Relaxed structures: MgIn2Ga

Films of MgIn2Ga with (110) faces were cut to different thicknesses. Each has the bulk's composition, and bare surfaces. Indices refer to the conventional cell of the ordered crystal (F222). On the tetragonal axes of the simpler crystal in which In and Mg aren't told apart, (110) is of the type {100}. The in-plane lattice was held at the bulk's, and all atoms relaxed.

MgIn2Ga (I-4m2), relaxed in PBEsol (VASP):
{"group": "I-4m2", "cell": {"a": 4.399, "c": 9.092}, "sites": [["Ga", "2a", 0, 0, 0], ["In", "2b", 0, 0, 0.5], ["In", "2c", 0, 0.5, 0.25], ["Mg", "2d", 0, 0.5, 0.75]]}

The (110) surface of MgIn2Ga (I-4m2), 4.4 Å film, relaxed in r2SCAN (VASP):
8
Lattice="4.4161 0 0 0 9.1164 0 0 0 15.1983" pbc="T T F"
In 2.219 0.072 6.184
In 0.01 6.575 6.302
Mg 0.01 2.507 6.698
Ga 2.219 4.521 6.999
Ga 0.01 9.079 8.2
Mg 2.219 7.065 8.5
In 2.219 2.016 8.897
In 0.01 4.63 9.014

The (110) surface of MgIn2Ga (I-4m2), 4.4 Å film, relaxed in PBEsol (VASP):
8
Lattice="4.3999 0 0 0 9.0898 0 0 0 15.1983" pbc="T T F"
In 2.21 0.033 6.226
In 0.01 6.593 6.355
Mg 0.01 2.481 6.631
Ga 2.21 4.528 6.953
Ga 0.011 9.073 8.246
Mg 2.21 7.026 8.567
In 2.211 2.048 8.844
In 0.011 4.578 8.972

The (110) surface of MgIn2Ga (I-4m2), 6.6 Å film, relaxed in r2SCAN (VASP):
12
Lattice="4.4161 0 0 0 9.1164 0 0 0 17.3966" pbc="T T F"
In 2.222 0.053 6.074
In 0.014 7.072 6.353
Mg 0.014 2.205 6.607
Ga 2.222 4.394 6.883
In 2.222 1.862 8.698
In 0.014 4.666 8.698
Mg 2.222 7.084 8.698
Ga 0.014 9.082 8.698
Ga 2.222 4.394 10.514
Mg 0.014 2.205 10.789
In 0.014 7.072 11.044
In 2.222 0.053 11.323

The (110) surface of MgIn2Ga (I-4m2), 6.6 Å film, relaxed in PBEsol (VASP):
12
Lattice="4.3999 0 0 0 9.0898 0 0 0 17.3966" pbc="T T F"
In 0.014 6.862 6.282
In 2.214 9.083 6.286
Mg 0.014 2.245 6.585
Ga 2.214 4.529 6.777
In 2.214 2.055 8.698
In 0.014 4.622 8.698
Mg 2.214 6.997 8.698
Ga 0.014 9.065 8.698
Ga 2.214 4.529 10.619
Mg 0.014 2.245 10.812
In 0.014 6.862 11.115
In 2.214 9.083 11.111

The (110) surface of MgIn2Ga (I-4m2), 8.8 Å film, relaxed in r2SCAN (VASP):
16
Lattice="4.4161 0 0 0 9.1164 0 0 0 19.5949" pbc="T T F"
In 0.015 6.542 6.136
In 2.222 0.045 6.273
Mg 0.016 2.429 6.501
Ga 2.223 4.509 6.629
Ga 0.015 0.002 8.427
Mg 2.224 6.909 8.547
In 2.225 2.311 8.751
In 0.016 4.603 8.817
In 2.227 0.044 10.778
In 0.018 6.869 10.844
Mg 0.019 2.351 11.048
Ga 2.228 4.56 11.168
Ga 0.019 9.067 12.966
Mg 2.227 6.988 13.094
In 0.021 4.603 13.322
In 2.228 1.984 13.459

The (110) surface of MgIn2Ga (I-4m2), 8.8 Å film, relaxed in PBEsol (VASP):
16
Lattice="4.3999 0 0 0 9.0898 0 0 0 19.5949" pbc="T T F"
In 0.015 6.615 6.209
In 2.215 0.009 6.33
Mg 0.016 2.389 6.482
Ga 2.216 4.522 6.609
Ga 0.016 0.018 8.545
Mg 2.216 6.861 8.613
In 2.217 2.284 8.726
In 0.016 4.572 8.777
In 2.218 0.027 10.818
In 0.018 6.829 10.868
Mg 0.018 2.316 10.982
Ga 2.219 4.563 11.05
Ga 0.019 9.067 12.986
Mg 2.218 6.933 13.113
In 0.02 4.554 13.265
In 2.22 2.07 13.386
